Computed properties of LiScZr2O6 (C2/m)

LiScZr2O6 was derived from LiBiZr2O6 (C2/m; itself made from PbTiO3 by substitution) by replacing Bi by Sc.

VASP relaxed the cell in PBEsol, with PBE PAW potentials (Li_sv, O, Sc_sv, Zr_sv), a 520 eV cutoff, Gaussian smearing of 0.02 eV. That geometry also served for r2SCAN (VASP). A copy was also relaxed with the machine-learned potential MACE-MPA-0.

Computing times, on virtual CPUs of a shared server
Method | k-points | One run
PBEsol (VASP) | 5×5×5 | 3.8 min on 6 CPUs
r2SCAN (VASP) | 5×5×5 | 7.3 min on 8 CPUs
MACE-MPA-0 | n/a | under 1 s on 1 CPU
One run is the wall time to compute the 20-atom cell from scratch, at fixed geometry with those k-points, plus any analysis of its bands, orbitals and charges, which differs between methods.

An atom moved by 1.2 Å as the cell relaxed, so its bonds may not be those that it was built with. The cell's proportions changed by 26% as it relaxed.

data_LiScZr2O6
_symmetry_space_group_name_H-M 'C2/m'
_symmetry_Int_Tables_number 12
_cell_length_a 18.172
_cell_length_b 3.333
_cell_length_c 12.419
_cell_angle_alpha 90
_cell_angle_beta 130.25
_cell_angle_gamma 90
loop_
_atom_site_label
_atom_site_fract_x
_atom_site_fract_y
_atom_site_fract_z
Li1 0.7108 0 0.0187
O1 0.539 0 0.4527
O2 0.1777 0 0.6478
O3 0.26 0 0.1089
O4 0.1148 0 0.2748
O5 0.3093 0 0.5069
O6 0.0705 0 0.7391
Zr1 0.3768 0 0.3027
Zr2 0.0806 0 0.4084
Sc1 0.2978 0 0.6565

Property | Method and value
Band gap (eV) | PBEsol gives 3.41, r2SCAN gives 3.97
Formation energy (eV/atom) | PBEsol gives −3.163, MACE-MPA-0 gives −3.169
Volume per atom (Å³) | PBEsol gives 14.35, MACE-MPA-0 gives 15.46
Harmonic-mean hole mass (m_e) | PBEsol gives 1.37, r2SCAN gives 1.43

In PBEsol the gap is nearly direct; the valence edge is mainly O p; the conduction edge is mainly Zr d and Sc d.

At 0 K, MACE-MPA-0 finds it unstable against strain.